Relaxed structures: BaLaCuBO5

In BaLaCuBO5, a fraction x of the Ba atoms was replaced by Sr. Every composition used one cell of 18 atoms with 2 of these sites, and the atoms and the lattice relaxed.

BaLaCuBO5 (P4bm), relaxed in PBEsol (VASP):
{"group": "P4bm", "cell": {"a": 5.517, "c": 7.5}, "sites": [["B", "2b", 0, 0.5, 0.2587], ["Ba", "2a", 0, 0, 0.4938], ["Cu", "2b", 0, 0.5, 0.7562], ["La", "2a", 0, 0, 0.9879], ["O", "2b", 0, 0.5, 0.4442], ["O", "4c", 0.1565, 0.6565, 0.1709], ["O", "4c", 0.2485, 0.2515, 0.7762]]}

BaLaCuBO5 (P4bm), relaxed in r2SCAN (GPAW):
{"group": "P4bm", "cell": {"a": 5.574, "c": 7.579}, "sites": [["B", "2b", 0, 0.5, 0.258], ["Ba", "2a", 0, 0, 0.4927], ["Cu", "2b", 0, 0.5, 0.759], ["La", "2a", 0, 0, 0.9882], ["O", "2b", 0, 0.5, 0.4407], ["O", "4c", 0.1539, 0.6539, 0.1708], ["O", "4c", 0.2482, 0.2517, 0.7774]]}

BaSrLa2Cu2B2O10 (P4), relaxed in r2SCAN (GPAW):
{"group": "P4", "cell": {"a": 5.537, "c": 7.523}, "sites": [["B", "2c", 0, 0.5, 0.2598], ["Ba", "1a", 0, 0, 0.4848], ["Cu", "2c", 0, 0.5, 0.7547], ["La", "1a", 0, 0, 0.9834], ["La", "1b", 0.5, 0.5, 0.9938], ["O", "2c", 0, 0.5, 0.4436], ["O", "4d", 0.1528, 0.6565, 0.1715], ["O", "4d", 0.2517, 0.2545, 0.7721], ["Sr", "1b", 0.5, 0.5, 0.5177]]}

SrLaCuBO5 (P4bm), relaxed in PBEsol (VASP):
{"group": "P4bm", "cell": {"a": 5.449, "c": 7.424}, "sites": [["B", "2b", 0, 0.5, 0.2613], ["Cu", "2b", 0, 0.5, 0.7511], ["La", "2a", 0, 0, 0.9882], ["O", "2b", 0, 0.5, 0.4482], ["O", "4c", 0.158, 0.658, 0.1721], ["O", "4c", 0.2491, 0.2509, 0.7673], ["Sr", "2a", 0, 0, 0.5073]]}

SrLaCuBO5 (P4bm), relaxed in r2SCAN (GPAW):
{"group": "P4bm", "cell": {"a": 5.493, "c": 7.462}, "sites": [["B", "2b", 0, 0.5, 0.2622], ["Cu", "2b", 0, 0.5, 0.751], ["La", "2a", 0, 0, 0.9881], ["O", "2b", 0, 0.5, 0.4472], ["O", "4c", 0.156, 0.656, 0.1736], ["O", "4c", 0.2489, 0.2511, 0.7669], ["Sr", "2a", 0, 0, 0.5054]]}
